PdFeGaAl (P4mm)

This crystal was modelled from PdNiGaAl (P4mm; itself made from NiAl by substitution) by replacing Ni by Fe.

How was it computed?
Structure relaxed by PBEsol in the program VASP. Also run on that structure: LAK (VASP). Relaxed separately: the machine-learned potential SevenNet-l3i5.

Computing times, on virtual CPUs of a shared server
Method | k-points | One run
PBEsol (VASP) | 14×14×7 | 52 s on 1 CPU
LAK (VASP) | 14×14×7 | 6.6 min on 1 CPU
SevenNet-l3i5 | n/a | under 1 s on 1 CPU
One run is the wall time to compute the 4-atom cell from scratch, at fixed geometry with those k-points, plus any analysis of its bands, orbitals and charges, which differs between methods.

The density of states is a broadened average over interpolated bands, and can be 20% or more from the value at the Fermi level itself. The orbitals' densities at the program's own Fermi level add up to more than the PBEsol density of states. Two such values in three are over 10% too low, and some by half. The properties listed below are for a state with no moment on Fe. The Fermi velocity is from interpolated bands, which at times puts it 10 to 20% too low.

Where are the atoms?
The crystal is tetragonal (P4mm). Its primitive cell in JSON:
{"lattice_angstrom": [[2.9407, 0.0, 0.0], [0.0, 2.9407, 0.0], [0.0, 0.0, 5.8851]], "species": ["Al", "Fe", "Ga", "Pd"], "fractional": [[0.5, 0.5, 0.7736], [0.0, 0.0, 0.0017], [0.5, 0.5, 0.2226], [0.0, 0.0, 0.5021]]}

What is known of its stability?
At 0 K, SevenNet-l3i5 finds no imaginary vibration in a supercell of 16 atoms.

What does the calculation predict?
Property | Method and value
Formation energy (eV/atom) | PBEsol gives −0.545, SevenNet-l3i5 gives −0.524
Volume per atom (Å³) | PBEsol gives 12.72, SevenNet-l3i5 gives 13.19
Bulk modulus (GPa) | SevenNet-l3i5 gives 205
Density of states at E_F (states/eV per atom) | PBEsol gives 0.28, LAK gives 0.23
Mean Fermi velocity (10⁵ m/s) | PBEsol gives 5.3, LAK gives 6.4

It has no band gap in PBEsol.